Relaxed structures: Sr7In3O2

In Sr7In3O2, one In atom in 6 (next to 2 In and 10 Sr) was replaced by Zn or Bi. All runs used one cell of 24 atoms, in which the atoms and the lattice relaxed.

Zn substituting for In (next to 2 In and 10 Sr) in Sr7In3O2 (P2/m), 1 in 6, relaxed in r2SCAN:
24
Lattice="-5.1861 0.0191 5.1609 5.1861 -0.0191 5.1609 2.5463 12.7701 0" pbc="T T T"
Sr 0.003 0.006 0.215
In 2.592 -0.002 2.58
Sr 0.017 2.8 2.58
In 2.575 5.483 2.58
In 0.002 7.354 2.58
Sr 2.576 9.936 2.58
In -0.03 12.758 2.58
Sr 0.003 0.006 4.946
Sr -2.66 7.65 4.911
Sr 5.162 5.123 4.961
Sr 2.609 2.548 5.14
O 5.2 2.611 5.146
O -2.642 10.146 5.146
Sr -0.051 10.24 5.137
Sr -2.578 2.567 5.182
O 0.014 2.63 5.176
O 2.544 10.127 5.176
Sr 5.135 10.22 5.185
Sr -0.024 5.142 5.361
Sr 2.526 7.631 5.411
Sr 0.067 2.351 7.741
In 2.645 5.129 7.741
Zn -0.183 7.566 7.741
Sr 2.506 10.45 7.741

Zn substituting for In (next to 2 In and 10 Sr) in Sr7In3O2 (P2/m), 1 in 6, relaxed in PBEsol:
24
Lattice="-5.1375 0.0189 5.0932 5.1375 -0.0189 5.0932 2.5224 12.6342 0" pbc="T T T"
Sr 0.003 0.004 0.245
In 2.57 -0.001 2.547
Sr 0.018 2.805 2.547
In 2.535 5.424 2.547
In 0.004 7.272 2.547
Sr 2.534 9.795 2.547
In -0.028 12.622 2.547
Sr 0.003 0.004 4.848
Sr -2.636 7.569 4.82
Sr 5.11 5.071 4.871
Sr -2.553 2.54 5.118
Sr 2.585 2.521 5.068
O 0.014 2.604 5.108
O 5.152 2.585 5.079
O -2.617 10.039 5.079
O 2.52 10.02 5.107
Sr -0.051 10.126 5.085
Sr 5.087 10.107 5.102
Sr -0.027 5.09 5.316
Sr 2.502 7.55 5.366
Sr 0.071 2.295 7.64
In 2.622 5.058 7.64
Zn -0.172 7.504 7.64
Sr 2.5 10.373 7.64

Bi substituting for In (next to 2 In and 10 Sr) in Sr7In3O2 (P2/m), 1 in 6, relaxed in r2SCAN:
24
Lattice="-5.1886 0.0489 5.1899 5.1886 -0.0489 5.1899 2.4733 12.799 0" pbc="T T T"
Sr 0.006 0.003 0.123
In 2.594 -0.006 2.595
Sr 0.144 2.641 2.595
In 2.389 5.354 2.595
In -0.085 7.402 2.595
Sr 2.269 10.122 2.595
In -0.097 12.81 2.595
Sr 5.159 5.084 5.003
Sr -2.703 7.704 5.043
Sr 5.048 10.264 5.049
Sr 0.006 0.003 5.067
Sr -2.566 2.579 5.093
O 0.034 2.625 5.229
O 5.223 2.576 5.151
O -2.738 10.213 5.161
O 2.451 10.164 5.219
Sr 2.622 2.53 5.287
Sr 2.486 7.655 5.337
Sr -0.141 10.313 5.331
Sr -0.03 5.133 5.376
Sr -0.027 2.349 7.785
In 2.854 5.058 7.785
Bi -0.288 7.799 7.785
Sr 2.595 10.415 7.785

Bi substituting for In (next to 2 In and 10 Sr) in Sr7In3O2 (P2/m), 1 in 6, relaxed in PBEsol:
24
Lattice="-5.1273 0.0321 5.1444 5.1273 -0.0321 5.1444 2.4836 12.6212 0" pbc="T T T"
Sr 0.004 0.003 0.112
In -2.545 0.018 2.572
In 2.562 -0.001 2.572
Sr 0.123 2.609 2.572
In 2.388 5.245 2.572
In -0.057 7.317 2.572
Sr 2.279 9.987 2.572
Sr 0.004 0.003 5.033
Sr 5.108 5.035 4.983
Sr -2.634 7.573 5.034
Sr 5.034 10.126 4.993
Sr -2.545 2.537 5.058
O 5.15 2.559 5.115
O -2.658 10.057 5.126
Sr 2.583 2.505 5.23
O 0.022 2.591 5.174
O 2.469 10.025 5.162
Sr -0.02 5.067 5.305
Sr 2.494 7.541 5.255
Sr -0.093 10.158 5.296
Sr -0.044 2.352 7.717
In 2.779 5.033 7.717
Bi -0.2 7.642 7.717
Sr 2.633 10.229 7.717
